Crystal record: BaCo3Pb6 (Cmcm)

The starting structure is that of BaRh3Pb6 (Cmcm), with Rh replaced by Co.

Method
VASP relaxed the atoms and the lattice in PBE, with PBE PAW potentials (Co, Ba_sv_GW, Pb_d), a 520 eV cutoff, Gaussian smearing of 0.1 eV and 3×3×6 k-points along the computed cell's own vectors. The spins are collinear and spin–orbit coupling is left out, so no moment has an orbital part. An atom's moment is the part within a sphere round it, so the atoms' moments needn't add up to the cell's.

Computing times, on virtual CPUs of a shared server
Method | k-points | Work | Runs | Total CPU time
PBE (VASP) | 3×3×6 | 1 cell of 20 atoms, relaxed | 6 | 14 h
A total includes any relaxation, mostly from another method's geometry, and further runs for band edges, spin states, other properties or references, whose cells and meshes can differ.

The PBE formation energy is against the pure elements, each relaxed by the same method, and has no fitted corrections. In a test on known compounds, such values lay typically 0.05 eV per atom from measured enthalpies, and over 0.18 in one case of ten.

Results
Property | Method and value
Net spin moment of the 20-atom cell | PBE gives 0.00 μB
Formation energy | PBE gives 0.055 eV/atom
Volume | PBE gives 24.73 Å³ per atom

In PBE the state given has no atom with a moment of 0.1 μB or more, and no gap or one of under 0.1 eV. Its spins started with sizes of 2.5 μB on Co. The crystal was first relaxed from a start with parallel spins, and two other patterns of signs were then tried at that geometry. Both ended with much the same moments as the first. An order that wasn't tried may lie lower. The relaxation kept the symmetry of the atoms and their starting spins. Any distortions of under 0.02 Å were then averaged out.

As the formation energy is positive, the crystal is unstable against its elements in this method.

Structure
The crystal is orthorhombic, Cmcm (No. 63), with a = 8.350 Å, b = 26.810 Å, c = 4.419 Å. These and the sites are of the conventional cell, and the computed one has 20 atoms.

Element | Site | Position | Spin moment in PBE (μB)
Co | 8g | 0.3126, 0.2799, 1/4 | 0.00
Co | 4c | 0, 0.0365, 3/4 | 0.00
Ba | 4c | 0, 0.4113, 1/4 | 0.00
Pb | 8g | 0.1958, 0.0458, 1/4 | 0.00
Pb | 8g | 0.2986, 0.1735, 1/4 | 0.00
Pb | 4c | 0, 0.2510, 1/4 | 0.00
Pb | 4c | 0, 0.1360, 3/4 | 0.00